Relaxed structures: Sr3Ca2Al5Sn

The amount of Cd in Sr3Ca2Al5Sn was varied, by putting it in place of one Ca atom in cells of 33 and 22 atoms. In each cell the atoms and the lattice relaxed.

Cd substituting for Ca in Sr3Ca2Al5Sn (P-6m2), 16.7% Cd, relaxed in r2SCAN (VASP):
{"group": "P31m", "cell": {"a": 9.85, "c": 10.831}, "sites": [["Al", "3c", 0, 0.6658, 0.6952], ["Al", "3c", 0, 0.6706, 0.3002], ["Al", "3c", 0, 0.8359, 0.4985], ["Al", "6d", 0.1708, 0.6678, 0.4995], ["Ca", "1a", 0, 0, 0.2384], ["Ca", "2b", "1/3", "2/3", 0.1698], ["Ca", "2b", "1/3", "2/3", 0.8317], ["Cd", "1a", 0, 0, 0.7422], ["Sn", "3c", 0, 0.3831, 0.0092], ["Sr", "3c", 0, 0.3311, 0.6857], ["Sr", "3c", 0, 0.3399, 0.3257], ["Sr", "3c", 0, 0.7225, 0.9921]]}

Cd substituting for Ca in Sr3Ca2Al5Sn (P-6m2), 16.7% Cd, relaxed in PBEsol (VASP):
{"group": "P31m", "cell": {"a": 9.761, "c": 10.677}, "sites": [["Al", "3c", 0, 0.1641, 0.4983], ["Al", "3c", 0, 0.3312, 0.2954], ["Al", "3c", 0, 0.3348, 0.6993], ["Al", "6d", 0.171, 0.5033, 0.4994], ["Ca", "1a", 0, 0, 0.2355], ["Ca", "2b", "1/3", "2/3", 0.1716], ["Ca", "2b", "1/3", "2/3", 0.83], ["Cd", "1a", 0, 0, 0.7473], ["Sn", "3c", 0, 0.6158, 0.0095], ["Sr", "3c", 0, 0.2761, 0.9923], ["Sr", "3c", 0, 0.6611, 0.326], ["Sr", "3c", 0, 0.6691, 0.685]]}

Cd substituting for Ca in Sr3Ca2Al5Sn (P-6m2), 25% Cd, relaxed in r2SCAN (VASP):
22
Lattice="5.6916 0 0 -2.8458 4.9291 0 0 0 21.4931" pbc="T T T"
Sr 0 0 0.149
Cd 2.846 1.643 1.815
Sr 0 3.286 3.223
Al 0 0 3.371
Al 1.461 0.844 5.444
Al 4.231 0.844 5.444
Al 2.846 3.242 5.444
Sr 0 3.286 7.259
Al 0 0 7.553
Ca 2.846 1.643 8.735
Sr 0 0 10.789
Sn 0 3.286 10.791
Ca 2.846 1.643 12.839
Al 0 0 14.044
Sr 0 3.286 14.245
Al 1.468 0.848 16.126
Al 4.224 0.848 16.126
Al 2.846 3.234 16.126
Sr 0 3.286 17.919
Al 0 0 18.25
Ca 2.846 1.643 19.573
Sn 0 3.286 21.161

Cd substituting for Ca in Sr3Ca2Al5Sn (P-6m2), 25% Cd, relaxed in PBEsol (VASP):
22
Lattice="5.6344 0 0 -2.8172 4.8795 0 0 0 21.2328" pbc="T T T"
Sr 0 0 0.135
Cd 2.817 1.627 1.834
Sr 0 3.253 3.19
Al 0 0 3.264
Al 1.446 0.835 5.358
Al 4.188 0.835 5.358
Al 2.817 3.209 5.358
Sr 0 3.253 7.159
Al 0 0 7.489
Ca 2.817 1.627 8.647
Sn 0 3.253 10.647
Sr 0 0 10.657
Ca 2.817 1.627 12.673
Al 0 0 13.835
Sr 0 3.253 14.072
Al 1.451 0.838 15.939
Al 4.183 0.838 15.939
Al 2.817 3.204 15.939
Sr 0 3.253 17.712
Al 0 0 18.089
Ca 2.817 1.627 19.34
Sn 0 3.253 20.925
